Relaxed structures: Pd2NiTe6

Films of Pd2NiTe6 with (010) faces were cut to different thicknesses. Each has the bulk's composition, and bare surfaces. Indices refer to the conventional cell of the ordered crystal (C2/m). The in-plane lattice was held at the bulk's, and all atoms relaxed.

Pd2NiTe6 (C2/m), relaxed in PBEsol (GPAW):
{"group": "C2/m", "cell": {"a": 11.276, "b": 3.969, "c": 11.289, "beta": 116.63}, "sites": [["Ni", "2a", 0, 0, 0], ["Pd", "4i", 0.1636, 0.5, 0.3294], ["Te", "4i", 0.0119, 0, 0.7821], ["Te", "4i", 0.16, 0.5, 0.5632], ["Te", "4i", 0.1625, 0.5, 0.094]]}

The (010) surface of Pd2NiTe6 (C2/m), 4.0 Å film, relaxed in r2SCAN (VASP):
18
Lattice="11.5861 -0.196 0 -5.3834 10.4938 0 0 0 14.9894" pbc="T T F"
Te 0.539 2.08 6.205
Te -0.709 4.598 6.234
Te 6.912 5.7 6.234
Te 5.664 8.218 6.205
Te 5.188 1.158 6.661
Te 1.015 9.14 6.661
Ni 0 0 7.455
Pd 2.725 1.547 7.511
Pd 6.17 3.504 7.479
Ni -2.692 5.247 7.535
Pd 0.033 6.794 7.479
Pd 3.478 8.751 7.511
Te 3.706 3.893 8.328
Te 2.496 6.405 8.328
Te 9.603 0.453 8.755
Te 8.355 2.971 8.784
Te -2.153 7.326 8.784
Te -3.401 9.845 8.755

The (010) surface of Pd2NiTe6 (C2/m), 4.0 Å film, relaxed in PBEsol (GPAW):
18
Lattice="11.2859 0.0128 0 -5.0619 10.0748 0 0 0 14.9894" pbc="T T F"
Te 0.574 1.973 6.111
Te -0.656 4.44 6.121
Te 6.88 5.647 6.121
Te 5.65 8.114 6.111
Te 5.054 1.247 6.623
Te 1.17 8.841 6.623
Ni 0 0 7.436
Pd 6.117 3.529 7.406
Pd 0.107 6.559 7.406
Pd 2.638 1.521 7.583
Ni -2.531 5.037 7.553
Pd 3.586 8.566 7.583
Te 3.701 3.803 8.366
Te 2.523 6.284 8.366
Te 9.411 0.61 8.868
Te 8.181 3.077 8.879
Te -1.957 7.011 8.879
Te -3.187 9.478 8.868

The (010) surface of Pd2NiTe6 (C2/m), 6.0 Å film, relaxed in r2SCAN (VASP):
27
Lattice="11.5861 -0.196 0 -5.3834 10.4938 0 0 0 16.9788" pbc="T T F"
Te 0.306 1.425 6.406
Te 5.896 8.872 6.406
Te 5.497 1.333 6.508
Te 0.706 8.965 6.508
Te 6.465 5.017 6.583
Te -0.262 5.28 6.583
Pd 2.901 1.534 6.775
Pd 3.302 8.764 6.775
Ni -2.692 5.247 6.883
Ni 0 0 8.489
Te 9.088 0.145 8.489
Pd 5.945 3.175 8.489
Te 8.584 3.219 8.489
Te 3.239 3.616 8.489
Te 2.964 6.682 8.489
Te -2.382 7.079 8.489
Pd 0.258 7.123 8.489
Te -2.886 10.153 8.489
Ni -2.692 5.247 10.095
Pd 2.901 1.534 10.204
Pd 3.302 8.764 10.204
Te 6.465 5.017 10.396
Te -0.262 5.28 10.396
Te 5.497 1.333 10.47
Te 0.706 8.965 10.47
Te 0.306 1.425 10.573
Te 5.896 8.872 10.573

The (010) surface of Pd2NiTe6 (C2/m), 6.0 Å film, relaxed in PBEsol (GPAW):
27
Lattice="11.2859 0.0128 0 -5.0619 10.0748 0 0 0 16.9788" pbc="T T F"
Te 5.399 1.432 6.529
Te 0.255 1.477 6.458
Te 5.969 8.611 6.458
Te 0.825 8.656 6.529
Pd 2.832 1.582 6.73
Te -0.111 4.907 6.674
Te 6.335 5.181 6.674
Pd 3.392 8.506 6.73
Ni -2.531 5.037 6.863
Ni 0 0 8.489
Te 8.817 0.27 8.489
Pd 5.826 3.247 8.489
Te 8.442 3.254 8.489
Te 3.168 3.561 8.489
Te 3.056 6.526 8.489
Te -2.218 6.833 8.489
Pd 0.398 6.841 8.489
Te -2.593 9.818 8.489
Ni -2.531 5.037 10.116
Pd 2.832 1.582 10.249
Pd 3.392 8.506 10.249
Te -0.111 4.907 10.305
Te 6.335 5.181 10.305
Te 5.399 1.432 10.45
Te 0.255 1.477 10.521
Te 5.969 8.611 10.521
Te 0.825 8.656 10.45

The (010) surface of Pd2NiTe6 (C2/m), 8.0 Å film, relaxed in r2SCAN (VASP):
36
Lattice="11.5861 -0.196 0 -5.3834 10.4938 0 0 0 18.9682" pbc="T T F"
Te 6.536 4.662 6.238
Te -0.334 5.636 6.238
Te 5.474 1.316 6.446
Te 0.729 8.982 6.446
Te 0.32 1.377 6.649
Te 5.882 8.921 6.649
Ni -2.692 5.247 6.68
Pd 2.909 1.358 6.833
Pd 3.294 8.94 6.833
Pd 5.956 3.158 8.43
Te 8.603 3.278 8.359
Te 3.268 3.526 8.39
Te 2.935 6.772 8.39
Te -2.4 7.02 8.359
Pd 0.247 7.14 8.43
Ni 0 0 8.815
Te 9.042 -0.014 8.889
Te -2.839 10.312 8.889
Te -0.148 5.065 10.079
Te 6.35 5.233 10.079
Ni -2.692 5.247 10.153
Pd 2.938 1.893 10.538
Pd 3.264 8.405 10.538
Te 5.627 1.525 10.578
Te 0.291 1.773 10.609
Te 5.911 8.525 10.609
Te 0.576 8.773 10.578
Pd 5.986 3.693 12.136
Pd 0.217 6.605 12.136
Ni 0 0 12.288
Te 8.574 3.674 12.319
Te -2.371 6.624 12.319
Te 3.42 3.735 12.522
Te 2.782 6.563 12.522
Te 2.358 0.389 12.731
Te 3.845 9.909 12.731

The (010) surface of Pd2NiTe6 (C2/m), 8.0 Å film, relaxed in PBEsol (GPAW):
36
Lattice="11.2859 0.0128 0 -5.0619 10.0748 0 0 0 18.9682" pbc="T T F"
Te 6.397 4.679 6.277
Te -0.173 5.409 6.277
Te 5.387 1.445 6.395
Te 0.837 8.643 6.395
Te 0.255 1.394 6.648
Te 5.969 8.694 6.648
Ni -2.531 5.037 6.687
Pd 2.83 1.44 6.775
Pd 3.394 8.648 6.775
Pd 5.867 3.163 8.424
Te 8.505 3.308 8.4
Te 3.2 3.498 8.43
Te 3.024 6.589 8.43
Te -2.281 6.78 8.4
Pd 0.357 6.925 8.424
Ni 0 0 8.777
Te 8.766 0.118 8.835
Te -2.542 9.969 8.835
Te -0.011 4.932 10.133
Te 6.235 5.156 10.133
Ni -2.531 5.037 10.191
Te 5.555 1.552 10.539
Pd 2.888 1.887 10.544
Pd 3.336 8.2 10.544
Te 0.669 8.536 10.539
Te 0.25 1.742 10.568
Te 5.974 8.345 10.568
Pd 5.924 3.611 12.193
Pd 0.299 6.477 12.193
Ni 0 0 12.281
Te 8.5 3.657 12.32
Te -2.276 6.431 12.32
Te 3.368 3.606 12.573
Te 2.856 6.482 12.573
Te 2.358 0.372 12.692
Te 3.866 9.716 12.692
